HfMoSiC3 (P3m1)

This crystal was modelled from TiMoSiC3 (P3m1; itself made from SiC by substitution) by replacing Ti by Hf.

Method
We optimised the atoms and lattice with plane-wave r2SCAN in VASP, keeping the symmetry. For comparison we relaxed it with PBEsol (VASP) and the machine-learned potential PET-OMat-S.

Computing times, on virtual CPUs of a shared Intel Xeon server
Method | k-points | One run
r2SCAN (VASP) | 11×11×2 | not given
r2SCAN (GPAW) | 11×11×2 | 3 min on 8 CPUs
PBEsol (VASP) | 11×11×2 | not given
mBEEF (VASP) | 11×11×2 | not given
SCAN (VASP) | 11×11×2 | not given
HSE06 (VASP) | 6×6×1 | not given
PET-OMat-S | n/a | under 1 s on 1 CPU
One run is the wall time to compute the 12-atom cell from scratch, at fixed geometry with those k-points, plus any analysis of its bands, orbitals and charges, which differs between methods.

The formation energy's elemental references include diamond-cubic C.

Structure
Trigonal, P3m1 (No. 156), with a = 3.367 Å, c = 15.885 Å
C 1a (0, 0, 0.8822), 1a (0, 0, 0.3653), 1b (1/3, 2/3, 0.6946), 1c (2/3, 1/3, 0.2225), 1c (2/3, 1/3, 0.5377), 1b (1/3, 2/3, 0.0318)
Si 1c (2/3, 1/3, 0.6607), 1a (0, 0, 0.9985)
Hf 1b (1/3, 2/3, 0.8355), 1b (1/3, 2/3, 0.1723)
Mo 1c (2/3, 1/3, 0.3525), 1a (0, 0, 0.4926)

Hf has 4 C at 2.08 to 2.24 Å; Si has 4 C at 1.85 to 2.02 Å; Mo has 4 C at 1.95 to 2.07 Å.

Properties
Property | Method and value
Formation energy (eV/atom) | r2SCAN gives −0.015, PBEsol gives 0.107, PET-OMat-S gives 0.099
Volume per atom (Å³) | r2SCAN gives 13.00, PBEsol gives 12.82, PET-OMat-S gives 13.11
Bulk modulus (GPa) | PET-OMat-S gives 178

It has no band gap in r2SCAN.

Stability
At 0 K, PET-OMat-S finds no imaginary vibration in a supercell of 48 atoms.